Relaxed structures: CaCoCuSi2

In CaCoCuSi2, every Cu atom was replaced by Ag, Pt or Au. Each began in the structure of CaCoCuSi2, and the atoms and the lattice relaxed within its symmetry.

CaCoCuSi2 (I-4m2), relaxed in PBEsol:
{"group": "I-4m2", "cell": {"a": 3.948, "c": 9.712}, "sites": [["Ca", "2a", 0, 0, 0], ["Co", "2c", 0, 0.5, 0.25], ["Cu", "2d", 0, 0.5, 0.75], ["Si", "4e", 0, 0, 0.3728]]}

CaCoCuSi2 (I-4m2), relaxed in HSE06 (doubtful: a missing or small moment may come from starting with too little spin, or none):
{"group": "I-4m2", "cell": {"a": 3.975, "c": 9.743}, "sites": [["Ca", "2a", 0, 0, 0], ["Co", "2c", 0, 0.5, 0.25], ["Cu", "2d", 0, 0.5, 0.75], ["Si", "4e", 0, 0, 0.3729]]}

CaCoAgSi2 (I-4m2), spin-polarized, relaxed in PBEsol:
{"group": "I-4m2", "cell": {"a": 4.065, "c": 9.991}, "sites": [["Ag", "2d", 0, 0.5, 0.75], ["Ca", "2a", 0, 0, 0], ["Co", "2c", 0, 0.5, 0.25], ["Si", "4e", 0, 0, 0.3801]]}

CaCoAgSi2 (I-4m2), spin-polarized, relaxed in HSE06:
{"group": "I-4m2", "cell": {"a": 4.179, "c": 10.222}, "sites": [["Ag", "2d", 0, 0.5, 0.75], ["Ca", "2a", 0, 0, 0], ["Co", "2c", 0, 0.5, 0.25], ["Si", "4e", 0, 0, 0.3861]]}

CaCoPtSi2 (I-4m2), spin-polarized, relaxed in PBEsol:
{"group": "I-4m2", "cell": {"a": 3.96, "c": 10.022}, "sites": [["Ca", "2a", 0, 0, 0], ["Co", "2c", 0, 0.5, 0.25], ["Pt", "2d", 0, 0.5, 0.75], ["Si", "4e", 0, 0, 0.3777]]}

CaCoPtSi2 (I-4m2), spin-polarized, relaxed in HSE06 (doubtful):
{"group": "I-4m2", "cell": {"a": 4.124, "c": 9.819}, "sites": [["Ca", "2a", 0, 0, 0], ["Co", "2c", 0, 0.5, 0.25], ["Pt", "2d", 0, 0.5, 0.75], ["Si", "4e", 0, 0, 0.375]]}

CaCoAuSi2 (I-4m2), spin-polarized, relaxed in HSE06:
{"group": "I-4m2", "cell": {"a": 4.165, "c": 10.098}, "sites": [["Au", "2d", 0, 0.5, 0.75], ["Ca", "2a", 0, 0, 0], ["Co", "2c", 0, 0.5, 0.25], ["Si", "4e", 0, 0, 0.3835]]}

CaCoAgSi2 (I-4m2), held on the lattice of CaCoCuSi2, spin-polarized, relaxed in r2SCAN:
{"group": "I-4m2", "cell": {"a": 3.97, "c": 9.771}, "sites": [["Ag", "2d", 0, 0.5, 0.75], ["Ca", "2a", 0, 0, 0], ["Co", "2c", 0, 0.5, 0.25], ["Si", "4e", 0, 0, 0.3833]]}

CaCoAgSi2 (I-4m2), held on the lattice of CaCoCuSi2, spin-polarized, relaxed in PBEsol:
{"group": "I-4m2", "cell": {"a": 3.948, "c": 9.712}, "sites": [["Ag", "2d", 0, 0.5, 0.75], ["Ca", "2a", 0, 0, 0], ["Co", "2c", 0, 0.5, 0.25], ["Si", "4e", 0, 0, 0.3818]]}

CaCoAgSi2 (I-4m2), held on the lattice of CaCoCuSi2, spin-polarized, relaxed in HSE06:
{"group": "I-4m2", "cell": {"a": 3.975, "c": 9.743}, "sites": [["Ag", "2d", 0, 0.5, 0.75], ["Ca", "2a", 0, 0, 0], ["Co", "2c", 0, 0.5, 0.25], ["Si", "4e", 0, 0, 0.3851]]}
